Relaxed structures: AuBiH4

In AuBiH4 at 4.5 GPa, every Bi atom was replaced by As, Y, In or Sb. Each began in the structure of AuBiH4, and the atoms and the lattice relaxed at 4.5 GPa within its symmetry.

AuBiH4 (Cmmm), at 4.5 GPa, relaxed in PBE+D3(BJ) (VASP):
{"group": "Cmmm", "cell": {"a": 6.281, "b": 6.714, "c": 3.268}, "sites": [["Au", "2a", 0, 0, 0], ["Bi", "2c", 0, 0.5, 0.5], ["H", "4h", 0.1611, 0, 0.5], ["H", "4i", 0, 0.2584, 0]]}

AuAsH4 (Cmmm), at 4.5 GPa, relaxed in PBE+D3(BJ) (VASP):
{"group": "Cmmm", "cell": {"a": 6.273, "b": 6.275, "c": 2.89}, "sites": [["As", "2c", 0, 0.5, 0.5], ["Au", "2a", 0, 0, 0], ["H", "4g", 0.2021, 0.5, 0], ["H", "4j", 0, 0.2116, 0.5]]}

AuYH4 (Cmmm), at 4.5 GPa, relaxed in PBE+D3(BJ) (VASP):
{"group": "Cmmm", "cell": {"a": 4.58, "b": 6.146, "c": 4.234}, "sites": [["Au", "2a", 0, 0, 0], ["H", "4g", 0.145, 0.5, 0], ["H", "4j", 0, 0.1536, 0.5], ["Y", "2c", 0, 0.5, 0.5]]}

AuInH4 (Cmmm), at 4.5 GPa, relaxed in PBE+D3(BJ) (VASP):
{"group": "Cmmm", "cell": {"a": 6.28, "b": 6.325, "c": 3.17}, "sites": [["Au", "2a", 0, 0, 0], ["H", "4h", 0.1807, 0, 0.5], ["H", "4i", 0, 0.274, 0], ["In", "2c", 0, 0.5, 0.5]]}

AuSbH4 (Cmmm), at 4.5 GPa, relaxed in PBE+D3(BJ) (VASP):
{"group": "Cmmm", "cell": {"a": 6.16, "b": 6.44, "c": 3.249}, "sites": [["Au", "2a", 0, 0, 0], ["H", "4h", 0.1716, 0, 0.5], ["H", "4i", 0, 0.2767, 0], ["Sb", "2c", 0, 0.5, 0.5]]}
